Crystal record: RuCr2O6 (P42/mnm)

The starting structure is that of Rh2MoO6 (P42/mnm), with Rh replaced by Cr, and Mo replaced by Ru.

VASP relaxed the atoms and the lattice in PBE+U, with PBE PAW potentials (O, Cr_pv, Ru_pv), a 520 eV cutoff, Gaussian smearing of 0.05 eV, U = 3.7 eV on Cr d and 5×5×3 k-points along the computed cell's own vectors. r2SCAN was run once at that geometry, with no U, from the same starting spins. Its potential for Cr has the 3p shell in the core. The spins are collinear and spin–orbit coupling is left out, so no moment has an orbital part. An atom's moment is the part within a sphere round it, so the atoms' moments needn't add up to the cell's. In a test, such moments on V to Ni lay typically 0.2 to 0.4 μB from measured ordered moments. In a test, a search of spin orders like the one below ended with antiparallel spins for three in four known antiferromagnets, and with parallel ones for seven in eight ferromagnets.

Computing times, on virtual CPUs of a shared Intel Xeon server
Method | k-points | Work | Runs | Total CPU time
PBE+U (VASP) | 5×5×3 | 1 cell of 18 atoms, relaxed | 10 | 93 min
r2SCAN (VASP) | 5×5×3 | 1 cell of 18 atoms, fixed geometry | 1 | 24 min
A total includes any relaxation, mostly from another method's geometry, and further runs for band edges, spin states, other properties or references, whose cells and meshes can differ.

In a metal, r2SCAN tends to overstate moments. The PBE+U formation energy is against the pure elements, each relaxed by the same method but with no U on Cr. It includes the fitted corrections of Wang et al. (2021) that the Materials Project uses: −0.687 eV for each O and −1.999 eV for each Cr. In a test on known compounds, such values lay typically 0.05 eV per atom from measured enthalpies, and over 0.18 in one case of ten. It doesn't show whether the crystal is stable against other compounds.

The crystal is tetragonal (P42/mnm). Its 18-atom cell in POSCAR format:
RuCr2O6
1.0
4.5815 0 0
0 4.5815 0
0 0 9.0282
O Cr Ru
12 4 2
Direct
0.6947 0.6947 0.6617
0.3053 0.3053 0.6617
0.6947 0.6947 0.3382
0.1947 0.8053 0.1618
0.8053 0.1947 0.1618
0.8053 0.1947 0.8382
0.2985 0.2985 0
0.2015 0.7985 0.5
0.7985 0.2015 0.5
0.7015 0.7015 0
0.3053 0.3053 0.3382
0.1947 0.8053 0.8382
0.5 0.5 0.8338
0 0 0.3338
0.5 0.5 0.1662
0 0 0.6662
0 0 0
0.5 0.5 0.5

Spin moments in μB, in the same order of atoms:
PBE+U: 0.05 0.05 0.05 −0.05 −0.05 −0.05 −0.07 0.07 0.07 −0.07 0.05 −0.05 2.80 −2.80 2.80 −2.80 −1.02 1.02
r2SCAN: 0.10 0.10 0.10 −0.10 −0.10 −0.10 −0.13 0.13 0.13 −0.13 0.10 −0.10 2.52 −2.52 2.52 −2.52 −1.70 1.70

Property | Method and value
Net spin moment of the 18-atom cell | PBE+U gives 0.00 μB, r2SCAN gives 0.00 μB
Formation energy | PBE+U gives −1.895 eV/atom
Volume | PBE+U gives 10.53 Å³ per atom

In PBE+U the state given has antiparallel spins that cancel, and no gap or one of under 0.1 eV. Its spins started with sizes of 4 μB on Cr and 2 μB on Ru. The crystal was first relaxed from a start with parallel spins, and two other patterns of signs were then tried at that geometry. The lower lay 6 meV per atom of Cr or Ru below the first state, so it was relaxed in its turn and is the one given. The first had parallel spins, with a net moment of 12.32 μB for this cell. So small a difference leaves the true order open. The relaxation kept the symmetry of the atoms and their starting spins. Any distortions of under 0.02 Å were then averaged out. r2SCAN reached another spin state than PBE+U did.